Relaxed structures: HfSSe

In HfSSe, every Hf atom was replaced by Ti, Zr or Sn. Each began in the structure of HfSSe, and the atoms and the lattice relaxed within its symmetry.

HfSSe (P3m1), relaxed in r2SCAN+D3(BJ) (VASP):
{"group": "P3m1", "cell": {"a": 3.681, "c": 6.038}, "sites": [["Hf", "1b", "1/3", "2/3", 0.9878], ["S", "1a", 0, 0, 0.759], ["Se", "1c", "2/3", "1/3", 0.2532]]}

HfSSe (P3m1), relaxed in LDA (GPAW):
{"group": "P3m1", "cell": {"a": 3.611, "c": 5.842}, "sites": [["Hf", "1b", "1/3", "2/3", 0.9873], ["S", "1a", 0, 0, 0.7485], ["Se", "1c", "2/3", "1/3", 0.2642]]}

TiSSe (P3m1), relaxed in r2SCAN+D3(BJ) (VASP):
{"group": "P3m1", "cell": {"a": 3.466, "c": 5.886}, "sites": [["S", "1a", 0, 0, 0.7585], ["Se", "1c", "2/3", "1/3", 0.2558], ["Ti", "1b", "1/3", "2/3", 0.9857]]}

ZrSSe (P3m1), relaxed in r2SCAN+D3(BJ) (VASP):
{"group": "P3m1", "cell": {"a": 3.727, "c": 6.01}, "sites": [["S", "1a", 0, 0, 0.7564], ["Se", "1c", "2/3", "1/3", 0.2564], ["Zr", "1b", "1/3", "2/3", 0.9872]]}

ZrSSe (P3m1), relaxed in LDA (GPAW):
{"group": "P3m1", "cell": {"a": 3.638, "c": 5.797}, "sites": [["S", "1a", 0, 0, 0.7456], ["Se", "1c", "2/3", "1/3", 0.2678], ["Zr", "1b", "1/3", "2/3", 0.9866]]}

SnSSe (P3m1), relaxed in LDA (GPAW):
{"group": "P3m1", "cell": {"a": 3.71, "c": 5.788}, "sites": [["S", "1a", 0, 0, 0.7413], ["Se", "1c", "2/3", "1/3", 0.2667], ["Sn", "1b", "1/3", "2/3", 0.992]]}

TiSSe (P3m1), held on the lattice of HfSSe, relaxed in r2SCAN+D3(BJ) (VASP):
{"group": "P3m1", "cell": {"a": 3.681, "c": 6.037}, "sites": [["S", "1a", 0, 0, 0.779], ["Se", "1c", "2/3", "1/3", 0.2366], ["Ti", "1b", "1/3", "2/3", 0.9843]]}

TiSSe (P3m1), held on the lattice of HfSSe, relaxed in LDA (GPAW):
{"group": "P3m1", "cell": {"a": 3.613, "c": 5.841}, "sites": [["S", "1a", 0, 0, 0.7719], ["Se", "1c", "2/3", "1/3", 0.2454], ["Ti", "1b", "1/3", "2/3", 0.9827]]}
